La5Cr3P (P63/mcm)

The starting structure is that of La5Pb3P (P63/mcm), with Pb replaced by Cr.

Method
VASP relaxed the atoms and the lattice in PBE, with PBE PAW potentials (P, Cr_pv, La), a 520 eV cutoff, Gaussian smearing of 0.1 eV and 3×3×4 k-points along the computed cell's own vectors. The spins are collinear and spin–orbit coupling is left out, so no moment has an orbital part. An atom's moment is the part within a sphere round it, so the atoms' moments needn't add up to the cell's. In a test, such moments on V to Ni lay typically 0.2 to 0.4 μB from measured ordered moments. In a test, a search of spin orders like the one below ended with antiparallel spins for three in four known antiferromagnets, and with parallel ones for seven in eight ferromagnets.

Computing times, on virtual CPUs of a shared server
Method | k-points | Work | Runs | Total CPU time
PBE (VASP) | 3×3×4 | 1 cell of 18 atoms, relaxed | 6 | 8.3 h
A total includes any relaxation, mostly from another method's geometry, and further runs for band edges, spin states, other properties or references, whose cells and meshes can differ.

The PBE formation energy is against the pure elements, each relaxed by the same method, and has no fitted corrections. In a test on known compounds, such values lay typically 0.05 eV per atom from measured enthalpies, and over 0.18 in one case of ten.

Structure
The crystal is hexagonal, P63/mcm (No. 193), with a = 9.409 Å, c = 6.824 Å. These and the sites are of the conventional cell, and the computed one has 18 atoms.

Element | Site | Position | Spin moment in PBE (μB)
P | 2b | 0, 0, 0 | 0.04
Cr | 6g | 0, 0.5953, 1/4 | 3.71
La | 6g | 0, 0.2497, 1/4 | −0.05
La | 4d | 1/3, 2/3, 0 | −0.15

Results
Property | Method and value
Net spin moment of the 18-atom cell | PBE gives 23.24 μB
Formation energy | PBE gives 0.105 eV/atom
Volume | PBE gives 29.07 Å³ per atom

In PBE the state given has parallel spins, and no gap or one of under 0.1 eV. Its spins started with sizes of 3 μB on Cr. The crystal was first relaxed from a start with parallel spins, and two other patterns of signs were then tried at that geometry. The first state is the one given. The nearest other had antiparallel spins that cancel, and lay 50 meV per atom of Cr above it. An order that wasn't tried may lie lower. The relaxation kept the symmetry of the atoms and their starting spins. Any distortions of under 0.02 Å were then averaged out.

As the formation energy is positive, the crystal is unstable against its elements in this method.